Relaxed structures: In2SnS

Biaxial strain was applied to In2SnS in the (001) plane. Positive strain is tensile. Indices refer to the conventional cell of the ordered crystal (I-42d). The atoms and the rest of the lattice relaxed, so that the only stress is the imposed one.

In2SnS (I-42d), relaxed in PBEsol (VASP):
{"group": "I-42d", "cell": {"a": 6.208, "c": 12.676}, "sites": [["In", "8d", 0.2317, 0.75, 0.625], ["S", "4b", 0, 0, 0.5], ["Sn", "4a", 0, 0, 0]]}

In2SnS (I-42d), relaxed in GAM (VASP):
{"group": "I-42d", "cell": {"a": 6.472, "c": 13.217}, "sites": [["In", "8d", 0.231, 0.25, 0.625], ["S", "4b", 0, 0, 0.5], ["Sn", "4a", 0, 0, 0]]}

In2SnS (I-42d), relaxed in WC (SIESTA):
{"group": "I-42d", "cell": {"a": 6.243, "c": 12.783}, "sites": [["In", "8d", 0.2334, 0.25, 0.625], ["S", "4b", 0, 0, 0.5], ["Sn", "4a", 0, 0, 0]]}

In2SnS (I-42d), +1.5% biaxial strain in the (001) plane, relaxed in r2SCAN (VASP):
{"group": "I-42d", "cell": {"a": 6.328, "c": 12.576}, "sites": [["In", "8d", 0.234, 0.25, 0.625], ["S", "4b", 0, 0, 0.5], ["Sn", "4a", 0, 0, 0]]}

In2SnS (I-42d), +1.5% biaxial strain in the (001) plane, relaxed in PBEsol (VASP):
{"group": "Fdd2", "cell": {"a": 8.911, "b": 8.911, "c": 12.442}, "sites": [["In", "16b", 0.009, 0.259, 0.875], ["S", "8a", 0, 0, 0.5], ["Sn", "8a", 0, 0, 0]]}

In2SnS (I-42d), +1.5% biaxial strain in the (001) plane, relaxed in GAM (VASP):
{"group": "I-42d", "cell": {"a": 6.57, "c": 13.019}, "sites": [["In", "8d", 0.231, 0.25, 0.625], ["S", "4b", 0, 0, 0.5], ["Sn", "4a", 0, 0, 0]]}

In2SnS (I-42d), +1.5% biaxial strain in the (001) plane, relaxed in WC (SIESTA):
{"group": "I-42d", "cell": {"a": 6.337, "c": 12.545}, "sites": [["In", "8d", 0.2336, 0.25, 0.625], ["S", "4b", 0, 0, 0.5], ["Sn", "4a", 0, 0, 0]]}

In2SnS (I-42d), +3% biaxial strain in the (001) plane, relaxed in r2SCAN (VASP):
{"group": "I-42d", "cell": {"a": 6.421, "c": 12.35}, "sites": [["In", "8d", 0.2342, 0.25, 0.625], ["S", "4b", 0, 0, 0.5], ["Sn", "4a", 0, 0, 0]]}

In2SnS (I-42d), +3% biaxial strain in the (001) plane, relaxed in PBEsol (VASP):
{"group": "Fdd2", "cell": {"a": 9.042, "b": 9.043, "c": 12.201}, "sites": [["In", "16b", 0.009, 0.259, 0.875], ["S", "8a", 0, 0, 0.5], ["Sn", "8a", 0, 0, 0]]}

In2SnS (I-42d), +3% biaxial strain in the (001) plane, relaxed in GAM (VASP):
{"group": "I-42d", "cell": {"a": 6.667, "c": 12.819}, "sites": [["In", "8d", 0.2308, 0.25, 0.625], ["S", "4b", 0, 0, 0.5], ["Sn", "4a", 0, 0, 0]]}

In2SnS (I-42d), +3% biaxial strain in the (001) plane, relaxed in WC (SIESTA):
{"group": "I-42d", "cell": {"a": 6.431, "c": 12.301}, "sites": [["In", "8d", 0.2336, 0.25, 0.625], ["S", "4b", 0, 0, 0.5], ["Sn", "4a", 0, 0, 0]]}

In2SnS (I-42d), +4.5% biaxial strain in the (001) plane, relaxed in r2SCAN (VASP):
{"group": "I-42d", "cell": {"a": 6.515, "c": 12.115}, "sites": [["In", "8d", 0.2343, 0.25, 0.625], ["S", "4b", 0, 0, 0.5], ["Sn", "4a", 0, 0, 0]]}

In2SnS (I-42d), +4.5% biaxial strain in the (001) plane, relaxed in PBEsol (VASP):
{"group": "Fdd2", "cell": {"a": 9.174, "b": 9.175, "c": 11.951}, "sites": [["In", "16b", 0.009, 0.259, 0.875], ["S", "8a", 0, 0, 0.5], ["Sn", "8a", 0, 0, 0]]}

In2SnS (I-42d), +4.5% biaxial strain in the (001) plane, relaxed in GAM (VASP):
{"group": "I-42d", "cell": {"a": 6.764, "c": 12.615}, "sites": [["In", "8d", 0.2305, 0.25, 0.625], ["S", "4b", 0, 0, 0.5], ["Sn", "4a", 0, 0, 0]]}

In2SnS (I-42d), +4.5% biaxial strain in the (001) plane, relaxed in WC (SIESTA):
{"group": "I-42d", "cell": {"a": 6.524, "c": 12.046}, "sites": [["In", "8d", 0.2335, 0.25, 0.625], ["S", "4b", 0, 0, 0.5], ["Sn", "4a", 0, 0, 0]]}

In2SnS (I-42d), +4.5% biaxial strain in the (001) plane, other dimensions held, relaxed in r2SCAN (VASP):
{"group": "I-42d", "cell": {"a": 6.515, "c": 12.796}, "sites": [["In", "8d", 0.2356, 0.25, 0.625], ["S", "4b", 0, 0, 0.5], ["Sn", "4a", 0, 0, 0]]}

In2SnS (I-42d), +4.5% biaxial strain in the (001) plane, other dimensions held, relaxed in PBEsol (VASP):
{"group": "Fdd2", "cell": {"a": 9.174, "b": 9.175, "c": 12.678}, "sites": [["In", "16b", 0.0084, 0.2583, 0.875], ["S", "8a", 0, 0, 0.5], ["Sn", "8a", 0, 0, 0]]}

In2SnS (I-42d), +4.5% biaxial strain in the (001) plane, other dimensions held, relaxed in GAM (VASP):
{"group": "I-42d", "cell": {"a": 6.764, "c": 13.219}, "sites": [["In", "8d", 0.2309, 0.25, 0.625], ["S", "4b", 0, 0, 0.5], ["Sn", "4a", 0, 0, 0]]}

In2SnS (I-42d), +4.5% biaxial strain in the (001) plane, other dimensions held, relaxed in WC (SIESTA):
{"group": "I-42d", "cell": {"a": 6.524, "c": 12.781}, "sites": [["In", "8d", 0.2348, 0.25, 0.625], ["S", "4b", 0, 0, 0.5], ["Sn", "4a", 0, 0, 0]]}
